Computed properties of BaCaCu4In2 (Pmm2)

BaCaCu4In2 was derived from CaCu2In (Pmma) by replacing 50% of the Ca by Ba in an ordered pattern.

The DFT code relaxed the cell in r2SCAN, with the DFT code's soft PAW datasets, plane waves to 500 eV, Gaussian smearing of 0.1 eV. A copy was also relaxed with the hybrid HSE06, PBEsol and the machine-learned potential SevenNet-l3i5.

Computing times, on virtual CPUs of a shared Intel Xeon server
Method | k-points | One run
r2SCAN | 7×9×5 | 4.4 min on 2 CPUs
PBEsol | 7×9×5 | 3.5 min on 1 CPU
r2SCAN (second run) | 7×9×5 | 3.4 min on 2 CPUs
HSE06 | 6×7×4 | 4 min on 8 CPUs
HSE12s | 6×7×4 | 3.6 min on 8 CPUs
SevenNet-l3i5 | n/a | under 1 s on 1 CPU
One run is the wall time to compute the 8-atom cell from scratch, at fixed geometry with those k-points, plus any analysis of its bands, orbitals and charges, which differs between methods.

HSE06 tends to make a metal's bands too wide and its moments too large, so a GGA is often nearer to measurement. The density of states is a broadened average over interpolated bands, and can be 20% or more from the value at the Fermi level itself.

The crystal is orthorhombic, Pmm2 (No. 25), with a = 4.100 Å, b = 5.508 Å, c = 7.620 Å. Its sites are Ba 1b (0, 1/2, 0.687); Ca 1a (0, 0, 0.301); Cu 2h (1/2, 0.235, 0.008), 1b (0, 1/2, 0.090), 1a (0, 0, 0.922); In 1d (1/2, 1/2, 0.307), 1c (1/2, 0, 0.676).

At 0 K, r2SCAN finds no imaginary vibration at the zone centre. Its r2SCAN energy of mixing from CaCu2In and BaCu2In in the Pmma structure is +42 meV/atom.

Property | Method and value
Formation energy (eV/atom) | r2SCAN gives −0.187, HSE06 gives −0.183, PBEsol gives −0.164, SevenNet-l3i5 gives −0.171
Volume per atom (Å³) | r2SCAN gives 21.51, HSE06 gives 22.21, PBEsol gives 20.68, SevenNet-l3i5 gives 21.92
Bulk modulus (GPa) | PBEsol gives 53, SevenNet-l3i5 gives 43
Density of states within 0.4 eV of E_F (states/eV per atom) | r2SCAN gives 0.50, HSE06 gives 0.42, PBEsol gives 0.52
Shear modulus (GPa) | PBEsol gives 20, SevenNet-l3i5 gives 11
Debye temperature from elasticity (K) | PBEsol gives 209, SevenNet-l3i5 gives 158

It has no band gap in r2SCAN. It has none in HSE06 or HSE12s either.